NaAgGa2S4 (I-4)

The starting structure is a calculated one from the Open Quantum Materials Database.

How was it computed?
The geometry is from HSE06 (420 eV cutoff) under symmetry constraints. Values from r2SCAN, the machine-learned potential MACE-MPA-0+D3(BJ) and r2SCAN+rVV10 follow a separate relaxation.

Computing times, on virtual CPUs of a shared Intel Xeon server
Method | k-points | One run
HSE06 | 4×4×4 | 1.8 min on 2 CPUs
r2SCAN | 6×6×6 | 2.3 min on 1 CPU
r2SCAN+rVV10 | 6×6×6 | 61 s on 1 CPU
DD-RSH-CAM | 3×3×3 | 83 s on 1 CPU
MACE-MPA-0+D3(BJ) | n/a | under 1 s on 1 CPU
One run is the wall time to compute the 8-atom cell from scratch, at fixed geometry with those k-points, plus any analysis of its bands, orbitals and charges, which differs between methods. One run of DD-RSH-CAM leaves out the run for its permittivity. Semilocal runs correct the energies, forces and stresses of HSE06 for a coarse k-mesh, and a single run's time leaves them out.

The formation energy's elemental references include the S8 molecule.

What does the calculation predict?
Property | HSE06 | r2SCAN | MACE-MPA-0+D3(BJ) | r2SCAN+rVV10
Band gap (eV) | 2.92 | 2.23 | n/a | 2.22
Formation energy (eV/atom) | −0.859 | −0.893 | −0.814 | −0.920
Volume per atom (Å³) | 22.49 | 22.23 | 21.93 | 21.87
Bulk modulus (GPa) | n/a | n/a | 51 | n/a
Harmonic-mean electron mass (m_e) | n/a | 0.226 | n/a | 0.222
Harmonic-mean hole mass (m_e) | n/a | 1.82 | n/a | 1.73
Shear modulus (GPa) | n/a | n/a | 16 | n/a

In HSE06 the gap is direct.

What is known of its stability?
At 0 K, HSE06 finds no imaginary vibration at the zone centre.

Where are the atoms?
The crystal is tetragonal (I-4). Its primitive cell in POSCAR format:
NaAgGa2S4
1.0
-2.99 2.99 5.0324
2.99 -2.99 5.0324
2.99 2.99 -5.0324
Na S Ga Ag
1 4 2 1
Direct
0 0 0
0.43 0.8718 0.0442
0.1282 0.1724 0.5582
0.8276 0.3858 0.9558
0.6142 0.57 0.4418
0.5 0.5 0
0.75 0.25 0.5
0.25 0.75 0.5

Na has 4 S at 2.70 Å; Ga has 4 S at 2.28 to 2.29 Å; Ag has 4 S at 2.62 Å.